Computed properties of La4PdPt3Si4 (P1)

La4PdPt3Si4 was derived from LaPdSi (I41md) by replacing 75% of the Pd by Pt in an ordered pattern, then rearranging the Pt and Pd atoms into a pattern of space group P1.

Method
Structure relaxed by r2SCAN in the program VASP. Relaxed separately: PBEsol (VASP).

Computing times, on virtual CPUs of a shared Intel Xeon server
Method | k-points | One run
r2SCAN (VASP) | 4×4×4 | not given
PBEsol (VASP) | 4×4×4 | not given
r2SCAN-L (VASP) | 4×4×4 | not given
PBEsol+DMFT (w2dynamics) | 6×4×4 | 40 min on 16 CPUs
One run is the wall time to compute the 24-atom cell from scratch, at fixed geometry with those k-points, plus any analysis of its bands, orbitals and charges, which differs between methods. DMFT's k-points and times are for primitive cells, which can have fewer atoms, and one run covers its bands and all the iterations of its loop.

The density of states is a broadened average over interpolated bands, and can be 20% or more from the value at the Fermi level itself. The k-mesh alone can make changes of about 3% in the density of states, so its trend here is hardly resolved.

Structure
Triclinic, P1 (No. 1), with a = 7.904 Å, b = 8.553 Å, c = 8.554 Å, α = 90.0°, β = 105.7°, γ = 105.7°
Si (0.166, 0.292, 0.789), (0.160, 0.790, 0.285), (0.162, 0.291, 0.289), (0.160, 0.790, 0.791), (0.660, 0.417, 0.663), (0.662, 0.916, 0.164), (0.662, 0.415, 0.164), (0.664, 0.914, 0.664)
Pt (0.827, 0.207, 0.206), (0.826, 0.706, 0.704), (0.824, 0.706, 0.205), (0.327, 0.832, 0.080), (0.325, 0.331, 0.579), (0.326, 0.331, 0.081)
Pd (0.827, 0.208, 0.704), (0.325, 0.832, 0.580)
La (0.000, 0.501, 0.498), (0.000, 0.000, 0.998), (0.000, 0.499, 0.998), (0.000, 0.999, 0.498), (0.502, 0.626, 0.875), (0.499, 0.125, 0.373), (0.500, 0.625, 0.372), (0.500, 0.124, 0.873)

Properties
Formation energy (eV/atom): r2SCAN gives −1.201, PBEsol gives −1.106
Volume per atom (Å³): r2SCAN gives 22.26, PBEsol gives 21.60
Density of states within 0.4 eV of E_F (states/eV per atom): r2SCAN gives 0.60, PBEsol gives 0.67

It has no band gap in r2SCAN. PBEsol in the program GPAW has no result, as it didn't converge within the allowed steps. Dynamical mean-field theory (PBEsol+DMFT in w2dynamics; U = 5.1 eV and J = 0.7 eV on Pd d; no 4f states) describes the paramagnet at 600 K. Such results depend on U and J. The paramagnet is a Fermi liquid. It has a mass enhancement of 1.0 and no large unscreened d moment.

Stability
At 0 K, the machine-learned potential PET-OMat-S finds no imaginary vibration at the zone centre.